Hexagonal Mn4Bi3As from first principles

This crystal was derived from MnSb (P63/mmc) by replacing 25% of the Sb by As in an ordered pattern, then replacing Sb by Bi.

How was it computed?
The geometry is from PBE (GPAW, 550 eV cutoff) under symmetry constraints. Values from the machine-learned potential MACE-MPA-0 follow a separate relaxation.

Computing times, on virtual CPUs of a shared server
Method | k-points | One run
PBE (GPAW) | 10×10×3 | 2.1 min on 6 CPUs
revTPSS (VASP) | 10×10×3 | not given
MACE-MPA-0 | n/a | under 1 s on 1 CPU
One run is the wall time to compute the 8-atom cell from scratch, at fixed geometry with those k-points, plus any analysis of its bands, orbitals and charges, which differs between methods.

The density of states is a broadened average over interpolated bands, and can be 20% or more from the value at the Fermi level itself. The formation energy's elemental references include antiferromagnetic fcc Mn. The spins were started parallel, and another order may lie lower.

Where are the atoms?
The crystal is hexagonal, P-6m2 (No. 187), with a = 4.136 Å, c = 11.594 Å. Its sites are Mn 2g (0, 0, 0.3694), 2g (0, 0, 0.1113); As 1e (2/3, 1/3, 0); Bi 1f (2/3, 1/3, 1/2), 2h (1/3, 2/3, 0.2407).

What does the calculation predict?
Formation energy (eV/atom): PBE gives 0.161, MACE-MPA-0 gives 0.104
Spin moment per atom (μB): PBE gives 1.71
Volume per atom (Å³): PBE gives 21.47, MACE-MPA-0 gives 21.49
Bulk modulus (GPa): MACE-MPA-0 gives 60
Density of states at E_F (states/eV per atom): PBE gives 0.47

It has no band gap in PBE, and the states at the Fermi level are mainly Mn d.

What is known of its stability?
At 0 K, MACE-MPA-0 finds no imaginary vibration in a supercell of 32 atoms. In PBE it is unstable against its elements.